Relaxed structures: RhPd7

One point defect at a time was put into RhPd7: Rh vacancy; Pd vacancy (next to 12 Pd); B interstitial. The perfect cell has 32 atoms. Its lattice was held, and the atoms relaxed.

RhPd7 (Fm-3m), relaxed in r2SCAN:
{"group": "Fm-3m", "cell": {"a": 7.786}, "sites": [["Pd", "4b", 0, 0, 0.5], ["Pd", "24d", 0, 0.25, 0.25], ["Rh", "4a", 0, 0, 0]]}

A neutral Rh vacancy in RhPd7 (Fm-3m), 32-atom cell, relaxed in r2SCAN:
{"group": "Pm-3m", "cell": {"a": 7.786}, "sites": [["Pd", "1b", 0.5, 0.5, 0.5], ["Pd", "3d", 0, 0, 0.5], ["Pd", "12i", 0, 0.2486, 0.2486], ["Pd", "12j", 0.2493, 0.2493, 0.5], ["Rh", "3c", 0, 0.5, 0.5]]}

A neutral Rh vacancy in RhPd7 (Fm-3m), 32-atom cell, relaxed in PBEsol:
{"group": "Pm-3m", "cell": {"a": 7.726}, "sites": [["Pd", "1b", 0.5, 0.5, 0.5], ["Pd", "3d", 0, 0, 0.5], ["Pd", "12i", 0, 0.2484, 0.2484], ["Pd", "12j", 0.2493, 0.2493, 0.5], ["Rh", "3c", 0, 0.5, 0.5]]}

A neutral Pd vacancy (next to 12 Pd) in RhPd7 (Fm-3m), 32-atom cell, relaxed in r2SCAN:
{"group": "Pm-3m", "cell": {"a": 7.786}, "sites": [["Pd", "3d", 0, 0, 0.5], ["Pd", "12i", 0, 0.2512, 0.2512], ["Pd", "12j", 0.2541, 0.2541, 0.5], ["Rh", "1a", 0, 0, 0], ["Rh", "3c", 0, 0.5, 0.5]]}

A neutral Pd vacancy (next to 12 Pd) in RhPd7 (Fm-3m), 32-atom cell, relaxed in PBEsol:
{"group": "Pm-3m", "cell": {"a": 7.726}, "sites": [["Pd", "3d", 0, 0, 0.5], ["Pd", "12i", 0, 0.2511, 0.2511], ["Pd", "12j", 0.254, 0.254, 0.5], ["Rh", "1a", 0, 0, 0], ["Rh", "3c", 0, 0.5, 0.5]]}

A neutral B interstitial in RhPd7 (Fm-3m), 32-atom cell, relaxed in r2SCAN:
{"group": "P4mm", "cell": {"a": 7.786, "c": 7.786}, "sites": [["B", "1b", 0.5, 0.5, 0.2426], ["Pd", "1a", 0, 0, 0.5016], ["Pd", "1b", 0.5, 0.5, 0.5072], ["Pd", "2c", 0, 0.5, 0.9973], ["Pd", "4d", 0.2482, 0.2482, 0.5022], ["Pd", "4d", 0.2482, 0.2482, 0.9988], ["Pd", "4e", 0, 0.2467, 0.2502], ["Pd", "4e", 0, 0.2488, 0.7505], ["Pd", "4f", 0.2374, 0.5, 0.2513], ["Pd", "4f", 0.247, 0.5, 0.7497], ["Rh", "1a", 0, 0, 0.9986], ["Rh", "1b", 0.5, 0.5, 0.9835], ["Rh", "2c", 0, 0.5, 0.5059]]}

A neutral B interstitial in RhPd7 (Fm-3m), 32-atom cell, relaxed in PBEsol:
{"group": "P4mm", "cell": {"a": 7.726, "c": 7.726}, "sites": [["B", "1b", 0.5, 0.5, 0.2439], ["Pd", "1a", 0, 0, 0.5016], ["Pd", "1b", 0.5, 0.5, 0.5086], ["Pd", "2c", 0, 0.5, 0.997], ["Pd", "4d", 0.2483, 0.2483, 0.9989], ["Pd", "4d", 0.2484, 0.2484, 0.5019], ["Pd", "4e", 0, 0.2465, 0.2501], ["Pd", "4e", 0, 0.2488, 0.7503], ["Pd", "4f", 0.2368, 0.5, 0.251], ["Pd", "4f", 0.2468, 0.5, 0.7498], ["Rh", "1a", 0, 0, 0.9986], ["Rh", "1b", 0.5, 0.5, 0.9832], ["Rh", "2c", 0, 0.5, 0.5056]]}
